Relaxed structures: WTiSi2

A uniaxial stress strained WTiSi2 along [010]. Positive strain is tensile. Indices refer to the conventional cell of the ordered crystal (Pmc21). The atoms and the rest of the lattice relaxed, so that the only stress is the imposed one.

WTiSi2 (Pmc21), unstable to distortion according to a learned potential, relaxed in r2SCAN (VASP):
{"group": "Pmc2_1", "cell": {"a": 3.906, "b": 4.83, "c": 6.061}, "sites": [["Si", "2a", 0, 0.3919, 0.0436], ["Si", "2b", 0.5, 0.1072, 0.956], ["Ti", "2b", 0.5, 0.3861, 0.3245], ["W", "2a", 0, 0.1144, 0.6758]]}

WTiSi2 (Pmc21), -1.5% uniaxial strain along [010], relaxed in r2SCAN (VASP):
{"group": "Pmc2_1", "cell": {"a": 3.93, "b": 4.757, "c": 6.079}, "sites": [["Si", "2a", 0, 0.3927, 0.0425], ["Si", "2b", 0.5, 0.1058, 0.9573], ["Ti", "2b", 0.5, 0.3876, 0.3226], ["W", "2a", 0, 0.1134, 0.6776]]}

WTiSi2 (Pmc21), -1.5% uniaxial strain along [010], relaxed in PBEsol (VASP):
{"group": "Pmc2_1", "cell": {"a": 3.944, "b": 4.744, "c": 6.015}, "sites": [["Si", "2a", 0, 0.3952, 0.0429], ["Si", "2b", 0.5, 0.1034, 0.9568], ["Ti", "2b", 0.5, 0.3897, 0.3225], ["W", "2a", 0, 0.1111, 0.6777]]}

WTiSi2 (Pmc21), -0.75% uniaxial strain along [010], relaxed in r2SCAN (VASP):
{"group": "Pmc2_1", "cell": {"a": 3.919, "b": 4.794, "c": 6.069}, "sites": [["Si", "2a", 0, 0.3922, 0.0431], ["Si", "2b", 0.5, 0.1066, 0.9566], ["Ti", "2b", 0.5, 0.3869, 0.3236], ["W", "2a", 0, 0.1139, 0.6767]]}

WTiSi2 (Pmc21), -0.75% uniaxial strain along [010], relaxed in PBEsol (VASP):
{"group": "Pmc2_1", "cell": {"a": 3.934, "b": 4.78, "c": 6.003}, "sites": [["Si", "2a", 0, 0.3947, 0.0435], ["Si", "2b", 0.5, 0.1041, 0.9561], ["Ti", "2b", 0.5, 0.3889, 0.3236], ["W", "2a", 0, 0.1116, 0.6768]]}

WTiSi2 (Pmc21), +0.75% uniaxial strain along [010], relaxed in r2SCAN (VASP):
{"group": "Pmc2_1", "cell": {"a": 3.892, "b": 4.866, "c": 6.056}, "sites": [["Si", "2a", 0, 0.3916, 0.0441], ["Si", "2b", 0.5, 0.1079, 0.9556], ["Ti", "2b", 0.5, 0.3854, 0.3253], ["W", "2a", 0, 0.115, 0.6751]]}

WTiSi2 (Pmc21), +0.75% uniaxial strain along [010], relaxed in PBEsol (VASP):
{"group": "Pmc2_1", "cell": {"a": 3.914, "b": 4.852, "c": 5.982}, "sites": [["Si", "2a", 0, 0.394, 0.0446], ["Si", "2b", 0.5, 0.1054, 0.955], ["Ti", "2b", 0.5, 0.3876, 0.3255], ["W", "2a", 0, 0.1125, 0.675]]}

WTiSi2 (Pmc21), +1.5% uniaxial strain along [010], relaxed in r2SCAN (VASP):
{"group": "Pmc2_1", "cell": {"a": 3.876, "b": 4.902, "c": 6.055}, "sites": [["Si", "2a", 0, 0.3914, 0.0445], ["Si", "2b", 0.5, 0.1084, 0.9552], ["Ti", "2b", 0.5, 0.3847, 0.326], ["W", "2a", 0, 0.1157, 0.6743]]}

WTiSi2 (Pmc21), +1.5% uniaxial strain along [010], relaxed in PBEsol (VASP):
{"group": "Pmc2_1", "cell": {"a": 3.902, "b": 4.888, "c": 5.974}, "sites": [["Si", "2a", 0, 0.3938, 0.045], ["Si", "2b", 0.5, 0.1059, 0.9546], ["Ti", "2b", 0.5, 0.3869, 0.3263], ["W", "2a", 0, 0.1129, 0.6741]]}

WTiSi2 (Pmc21), +1.5% uniaxial strain along [010], other dimensions held, relaxed in r2SCAN (VASP):
{"group": "Pmc2_1", "cell": {"a": 3.906, "b": 4.902, "c": 6.062}, "sites": [["Si", "2a", 0, 0.3911, 0.0443], ["Si", "2b", 0.5, 0.1078, 0.9553], ["Ti", "2b", 0.5, 0.3855, 0.3257], ["W", "2a", 0, 0.115, 0.6747]]}

WTiSi2 (Pmc21), +1.5% uniaxial strain along [010], other dimensions held, relaxed in PBEsol (VASP):
{"group": "Pmc2_1", "cell": {"a": 3.924, "b": 4.888, "c": 5.992}, "sites": [["Si", "2a", 0, 0.3936, 0.0448], ["Si", "2b", 0.5, 0.1054, 0.9547], ["Ti", "2b", 0.5, 0.3875, 0.3259], ["W", "2a", 0, 0.1126, 0.6746]]}
